Computed properties of AgBiSnS4 (Imma)

The starting structure is a calculated one from the Alexandria database (agm005062736).

How was it computed?
r2SCAN: meta-GGA DFT (our DFT code), gave the structure
HSE06: hybrid DFT (our DFT code), at the r2SCAN geometry

Computing times, on virtual CPUs of a shared AMD EPYC server
Method | k-points | One run
r2SCAN (our DFT code) | 5×5×5 | 98 s on 1 CPU
MGGAC (VASP) | 5×5×5 | not given
HSE06 (our DFT code) | 3×3×3 | 61 s on 2 CPUs
HISS+SOC (our DFT code) | 3×3×3 | 2.4 min on 8 CPUs
One run is the wall time to compute the 14-atom cell from scratch, at fixed geometry with those k-points, plus any analysis of its bands, orbitals and charges, which differs between methods.

Spin-orbit coupling is left out of the properties listed below, though the crystal holds Bi. The formation energy's elemental references include the S8 molecule. For the thermal conductivity, force constants were fitted to randomly displaced supercells, with k-meshes of their own, for the phonons' Boltzmann equation with three-phonon, four-phonon and isotope scattering. The crystal is perfect, ordered and at its 0 K volume, and conduction and scattering by electrons are left out. With r2SCAN or PBEsol, half of about 90 measured crystals came within a fifth and nine in ten within a factor of 2, not counting the softest and most anharmonic, for which no value is given. Heat that tunnels between modes is added, by Wigner's formula. A learned potential lacks long-range dipole forces, and is typically 10 to 25% from DFT.

What does the calculation predict?
Property | r2SCAN | HSE06
Band gap (eV) | 0.43 | 0.83
Formation energy (eV/atom) | −0.407 | n/a
Volume per atom (Å³) | 24.62 | n/a
Mean lattice thermal conductivity at 300 K (W/(m K)) | 1.36 | n/a

In r2SCAN the gap is indirect; the valence edge is mainly S p; the conduction edge is mainly S p and Sn s. Local-orbital LDA in the program CP2K disagrees on the band gap, giving 0.00 eV. PBEsol in our DFT code disagrees on the band gap, giving 0.10 eV.

What is known of its stability?
At 0 K, r2SCAN finds no imaginary vibration at the zone centre.

Where are the atoms?
The crystal is orthorhombic (Imma). Its primitive cell in extended XYZ format, in Å:
14
Lattice="-3.881 3.9684 5.5959 3.881 -3.9684 5.5959 3.881 3.9684 -5.5959" pbc="T T T"
S 0 4.168 2.819
S 3.881 -0.199 2.777
S 3.881 3.769 -2.777
S 0 0.199 8.373
S -1.929 1.984 5.852
S 5.81 1.984 -0.256
S 1.929 1.984 5.852
S 1.952 1.984 -0.256
Ag 3.881 1.984 1.412
Ag 0 1.984 4.184
Sn 1.94 -1.984 2.798
Sn 1.94 1.984 -2.798
Bi 0 3.968 0
Bi 0 0 0